CrCoFe6 (I4/mmm)

CrCoFe6 was built from WCoNi6 (Fmmm) by replacing Ni by Fe, then replacing W by Cr.

How was it computed?
PBEsol: plane-wave DFT (VASP), gave the structure
PET-OMat-S: machine-learned potential, relaxed for itself

Computing times, on virtual CPUs of a shared AMD EPYC server
Method | k-points | One run
PBEsol (VASP) | 10×10×10 | not given
OFR2 (VASP) | 10×10×10 | not given
r2SCAN (our DFT code) | 10×10×10 | 68 s on 2 CPUs
r2SCAN (GPAW) | 10×10×10 | not given
PET-OMat-S | n/a | under 1 s on 1 CPU
PBEsol+DMFT (w2dynamics) | 10×10×10 | not given
One run is the wall time to compute the 8-atom cell from scratch, at fixed geometry with those k-points, plus any analysis of its bands, orbitals and charges, which differs between methods. DMFT's k-points and times are for primitive cells, which can have fewer atoms, and one run covers its bands and all the iterations of its loop.

The cell's proportions changed by 42% as it relaxed. The spins were started parallel, and another order may lie lower. A review of the runs doubts the formation energy from r2SCAN (GPAW) and HSE06 (our DFT code), as the result may owe much to the strain of another method's geometry.

Where are the atoms?
The crystal is tetragonal (I4/mmm). Its primitive cell in extended XYZ format, in Å:
8
Lattice="0 2.7807 5.6318 2.7807 0 5.6318 2.7807 2.7807 0" pbc="T T T"
Co 2.781 2.781 5.632
Fe 2.781 2.781 2.82
Fe 2.781 2.781 8.443
Fe 1.39 1.39 1.411
Fe 4.171 4.171 9.852
Fe 1.39 1.39 4.22
Fe 4.171 4.171 7.043
Cr 0 0 0

What does the calculation predict?
Formation energy (eV/atom): PET-OMat-S gives 0.011
Volume per atom (Å³): PET-OMat-S gives 11.48
Bulk modulus (GPa): PET-OMat-S gives 142

The hybrid HSE06 in our DFT code has no result, as its electronic state failed the program's own checks. Dynamical mean-field theory (PBEsol+DMFT in w2dynamics; U = 7.3 eV and J = 0.88 eV on Co d; U = 4.5 eV and J = 0.7 eV on Cr d; U = 6.6 eV and J = 0.82 eV on Fe d) describes the paramagnet at 600 K. Such results depend on U and J. The paramagnet is a bad metal, in which d electrons of Fe scatter too strongly to form quasiparticles, so it has no mass enhancement. It has unscreened d moments of up to 1.7 μB.

What is known of its stability?
At 0 K, PBEsol in our DFT code finds no imaginary vibration at the zone centre. In PBEsol it is unstable against its elements.